Relaxed structures: Si4C3Ge

In Si4C3Ge, one Si atom in 16 (next to 4 C) was replaced by B or Ga. All runs used one cell of 32 atoms, in which the atoms and the lattice relaxed.

Si4C3Ge (Pm), relaxed in PBEsol:
{"group": "Pm", "cell": {"a": 5.406, "b": 3.177, "c": 5.799, "beta": 90.32}, "sites": [["C", "1a", 0.1255, 0, 0.649], ["C", "1a", 0.6226, 0, 0.3315], ["C", "1b", 0.1211, 0.5, 0.1798], ["Ge", "1b", 0.6368, 0.5, 0.8477], ["Si", "1a", 0.4706, 0, 0.6172], ["Si", "1a", 0.9865, 0, 0.335], ["Si", "1b", 0.0589, 0.5, 0.8324], ["Si", "1b", 0.478, 0.5, 0.2073]]}

B substituting for Si (next to 4 C) in Si4C3Ge (Pm), 1 in 16, relaxed in PBEsol:
32
Lattice="-5.3737 0 -5.7513 5.4023 0 -5.7782 -5.388 -6.2648 0.0134" pbc="T T T"
C -4.764 -4.804 -10.415
C -2.017 -3.14 -9.616
B -0.045 0 -9.618
Si -2.841 -3.13 -7.97
Si -2.784 0 -8.003
Si 2.486 0 -8.019
C 0.633 0 -7.901
C -4.697 -3.121 -7.759
C 0.691 -3.144 -7.773
Si 0.334 -1.547 -6.756
Si -5.054 -4.718 -6.743
Si 0.344 -4.725 -6.688
Si -5.044 -1.539 -6.675
Ge -7.324 -4.693 -6.596
Ge -1.931 -4.727 -6.646
Ge -1.936 -1.572 -6.609
C -4.707 -4.695 -4.73
C 0.681 -1.57 -4.744
Si -2.766 -4.724 -4.56
C -4.778 -1.461 -4.65
Si -2.852 -1.55 -4.551
Si 2.622 -1.541 -4.573
Si -8.24 -4.715 -4.538
C -2.031 -3.125 -3.851
C 3.492 0 -3.865
Si -0.066 -3.165 -3.838
Si -5.454 -3.1 -3.824
C -2.014 0 -3.849
Si -0.054 0 -3.838
Si -2.855 -3.135 -2.205
C 0.717 0 -2.028
Ge -1.946 -1.538 -0.881

Ga substituting for Si (next to 4 C) in Si4C3Ge (Pm), 1 in 16, relaxed in PBEsol:
32
Lattice="-5.4475 0 -5.7703 5.475 0 -5.796 -5.4613 -6.3621 0.0129" pbc="T T T"
C -4.721 -4.679 -10.589
C -2.036 -3.168 -9.645
Ga -0.074 0 -9.644
Si -2.867 -3.19 -7.988
Si -2.919 0 -7.98
Si 2.61 0 -7.977
C -4.741 -3.198 -7.805
C 0.72 -3.164 -7.818
C 0.774 0 -7.691
Ge -7.404 -4.782 -6.666
Si -5.121 -4.783 -6.719
Si 0.341 -4.739 -6.737
Si -5.121 -1.623 -6.724
Ge -1.942 -1.58 -6.679
Si 0.34 -1.579 -6.732
Ge -1.939 -4.761 -6.646
C -4.735 -1.683 -4.806
C -4.817 -4.77 -4.723
C 0.645 -1.592 -4.736
Si -8.295 -4.753 -4.59
Si -2.878 -4.776 -4.585
Si -2.834 -1.609 -4.603
Si 2.583 -1.586 -4.598
Si -5.515 -3.168 -3.859
C -2.05 -3.194 -3.861
Si -0.054 -3.194 -3.871
C -2.073 0 -3.859
C 3.275 0 -3.875
Si -0.081 0 -3.841
Si -2.881 -3.172 -2.204
C 0.667 0 -1.992
Ge -1.953 -1.601 -0.863
